Relaxed structures: SrMgCu2Si2

In SrMgCu2Si2, one Mg atom in 4 was replaced by Ag or Sn. All runs used one cell of 24 atoms, in which the atoms and the lattice relaxed.

SrMgCu2Si2 (P-3m1), relaxed in LDA (our DFT code):
{"group": "P-3m1", "cell": {"a": 4.093, "c": 7.128}, "sites": [["Cu", "2d", "1/3", "2/3", 0.3301], ["Mg", "1b", 0, 0, 0.5], ["Si", "2d", "1/3", "2/3", 0.7052], ["Sr", "1a", 0, 0, 0]]}

SrMgCu2Si2 (P-3m1), relaxed in HSE06 (our DFT code):
{"group": "P-3m1", "cell": {"a": 4.198, "c": 7.272}, "sites": [["Cu", "2d", "1/3", "2/3", 0.3318], ["Mg", "1b", 0, 0, 0.5], ["Si", "2d", "1/3", "2/3", 0.7029], ["Sr", "1a", 0, 0, 0]]}

Ag substituting for Mg in SrMgCu2Si2 (P-3m1), 1 in 4, relaxed in r2SCAN (our DFT code):
{"group": "P-3m1", "cell": {"a": 8.307, "c": 7.319}, "sites": [["Ag", "1b", 0, 0, 0.5], ["Cu", "2d", "1/3", "2/3", 0.3439], ["Cu", "6i", 0.1676, 0.3352, 0.6684], ["Mg", "3f", 0, 0.5, 0.5], ["Si", "2d", "1/3", "2/3", 0.7085], ["Si", "6i", 0.166, 0.332, 0.2996], ["Sr", "1a", 0, 0, 0], ["Sr", "3e", 0, 0.5, 0]]}

Ag substituting for Mg in SrMgCu2Si2 (P-3m1), 1 in 4, relaxed in PBEsol (VASP):
{"group": "P-3m1", "cell": {"a": 8.272, "c": 7.221}, "sites": [["Ag", "1b", 0, 0, 0.5], ["Cu", "2d", "1/3", "2/3", 0.3402], ["Cu", "6i", 0.1676, 0.3351, 0.6705], ["Mg", "3f", 0, 0.5, 0.5], ["Si", "2d", "1/3", "2/3", 0.7103], ["Si", "6i", 0.1655, 0.3311, 0.2974], ["Sr", "1a", 0, 0, 0], ["Sr", "3e", 0, 0.5, 0]]}

Ag substituting for Mg in SrMgCu2Si2 (P-3m1), 1 in 4, relaxed in LDA (our DFT code):
{"group": "P-3m1", "cell": {"a": 8.167, "c": 7.144}, "sites": [["Ag", "1b", 0, 0, 0.5], ["Cu", "2d", "1/3", "2/3", 0.3407], ["Cu", "6i", 0.1676, 0.3352, 0.6709], ["Mg", "3f", 0, 0.5, 0.5], ["Si", "2d", "1/3", "2/3", 0.7105], ["Si", "6i", 0.1656, 0.3312, 0.2966], ["Sr", "1a", 0, 0, 0], ["Sr", "3e", 0, 0.5, 0]]}

Ag substituting for Mg in SrMgCu2Si2 (P-3m1), 1 in 4, relaxed in HSE06 (our DFT code):
{"group": "P-3m1", "cell": {"a": 8.381, "c": 7.292}, "sites": [["Ag", "1b", 0, 0, 0.5], ["Cu", "2d", "1/3", "2/3", 0.3475], ["Cu", "6i", 0.1681, 0.3362, 0.6702], ["Mg", "3f", 0, 0.5, 0.5], ["Si", "2d", "1/3", "2/3", 0.7132], ["Si", "6i", 0.1655, 0.3309, 0.3006], ["Sr", "1a", 0, 0, 0], ["Sr", "3e", 0, 0.5, 0]]}

Sn substituting for Mg in SrMgCu2Si2 (P-3m1), 1 in 4, relaxed in r2SCAN (our DFT code):
{"group": "P-3m1", "cell": {"a": 8.315, "c": 7.418}, "sites": [["Cu", "2d", "1/3", "2/3", 0.34], ["Cu", "6i", 0.1678, 0.3357, 0.6731], ["Mg", "3f", 0, 0.5, 0.5], ["Si", "2d", "1/3", "2/3", 0.7062], ["Si", "6i", 0.1695, 0.3391, 0.2865], ["Sn", "1b", 0, 0, 0.5], ["Sr", "1a", 0, 0, 0], ["Sr", "3e", 0, 0.5, 0]]}

Sn substituting for Mg in SrMgCu2Si2 (P-3m1), 1 in 4, relaxed in PBEsol (VASP):
{"group": "P-3m1", "cell": {"a": 8.3, "c": 7.29}, "sites": [["Cu", "2d", "1/3", "2/3", 0.3376], ["Cu", "6i", 0.1679, 0.3358, 0.6757], ["Mg", "3f", 0, 0.5, 0.5], ["Si", "2d", "1/3", "2/3", 0.7075], ["Si", "6i", 0.1696, 0.3391, 0.2849], ["Sn", "1b", 0, 0, 0.5], ["Sr", "1a", 0, 0, 0], ["Sr", "3e", 0, 0.5, 0]]}

Sn substituting for Mg in SrMgCu2Si2 (P-3m1), 1 in 4, relaxed in LDA (our DFT code):
{"group": "P-3m1", "cell": {"a": 8.19, "c": 7.222}, "sites": [["Cu", "2d", "1/3", "2/3", 0.3377], ["Cu", "6i", 0.1678, 0.3355, 0.677], ["Mg", "3f", 0, 0.5, 0.5], ["Si", "2d", "1/3", "2/3", 0.708], ["Si", "6i", 0.1697, 0.3395, 0.2834], ["Sn", "1b", 0, 0, 0.5], ["Sr", "1a", 0, 0, 0], ["Sr", "3e", 0, 0.5, 0]]}

Sn substituting for Mg in SrMgCu2Si2 (P-3m1), 1 in 4, relaxed in HSE06 (our DFT code):
{"group": "P-3m1", "cell": {"a": 8.375, "c": 7.406}, "sites": [["Cu", "2d", "1/3", "2/3", 0.3416], ["Cu", "6i", 0.1682, 0.3363, 0.6738], ["Mg", "3f", 0, 0.5, 0.5], ["Si", "2d", "1/3", "2/3", 0.7091], ["Si", "6i", 0.1693, 0.3387, 0.2849], ["Sn", "1b", 0, 0, 0.5], ["Sr", "1a", 0, 0, 0], ["Sr", "3e", 0, 0.5, 0]]}
